Computed properties of TiMoTaSe6 (P3m1)

This crystal was built from TiHfTaSe6 (P3m1; itself made from HfSe2 by substitution) by replacing Hf by Mo.

We optimised the atoms and lattice with plane-wave r2SCAN+rVV10 in our DFT code, keeping the symmetry. We then ran the hybrid HSE06 (our DFT code) on the result. For comparison we relaxed it with rVV10 (our DFT code).

Computing times, on virtual CPUs of a shared AMD EPYC server
Method | k-points | One run
r2SCAN+rVV10 (our DFT code) | 10×10×2 | 84 s on 1 CPU
rVV10 (our DFT code) | 10×10×2 | 50 s on 1 CPU
r2SCAN (our DFT code) | 10×10×2 | 50 s on 1 CPU
HSE06 (our DFT code) | 10×10×2 | 1.8 min on 8 CPUs
HISS (our DFT code) | 10×10×2 | 2.2 min on 8 CPUs
PBEsol+DMFT (w2dynamics) | 12×12×2 | not given
One run is the wall time to compute the 9-atom cell from scratch, at fixed geometry with those k-points, plus any analysis of its bands, orbitals and charges, which differs between methods. DMFT's k-points and times are for primitive cells, which can have fewer atoms, and one run covers its bands and all the iterations of its loop.

A machine-learned potential finds that this structure, once disturbed, distorts and gains at least 40 meV per atom. HSE06 tends to make a metal's bands too wide and its moments too large, so a GGA is often nearer to measurement. The density of states is a broadened average over interpolated bands, and can be 20% or more from the value at the Fermi level itself.

The crystal is trigonal (P3m1). Its primitive cell in fractional coordinates:
a, b, c = 3.458, 3.458, 18.645 Å; α, β, γ = 90°, 90°, 120°
Ti 0 0 0.6683
Se 0.6667 0.3333 0.2458
Se 0.3333 0.6667 0.0838
Se 0.6667 0.3333 0.5849
Se 0.3333 0.6667 0.4223
Se 0.6667 0.3333 0.9115
Se 0.3333 0.6667 0.7518
Mo 0 0 0.9976
Ta 0 0 0.3341

Property | r2SCAN+rVV10 | HSE06 | rVV10
Formation energy (eV/atom) | −0.893 | n/a | −0.714
Volume per atom (Å³) | 21.45 | n/a | 22.08
Bulk modulus (GPa) | 42 | n/a | 43
Density of states at E_F (states/eV per atom) | 0.45 | 0.35 | 0.50
Shear modulus (GPa) | 29 | n/a | 27
Highest phonon at Γ (cm⁻¹) | n/a | n/a | 309

It has no band gap in r2SCAN+rVV10, and the states at the Fermi level are mainly Se p, Ta d and Mo d. It has none in HSE06 or HISS either. LDA in the program GPAW disagrees on the volume per atom, giving 19.60 Å³. Dynamical mean-field theory (PBEsol+DMFT in w2dynamics; U = 3.2 eV and J = 0.53 eV on Mo d; U = 3.7 eV and J = 0.57 eV on Ti d; a static U of 3 eV on Se p) describes the paramagnet at 600 K. Such results depend on U and J, and some true Mott insulators stay metals. The paramagnet is a Fermi liquid. It has a mass enhancement of 1.1 and no large unscreened d moment.

At 0 K, rVV10 finds no imaginary vibration at the zone centre.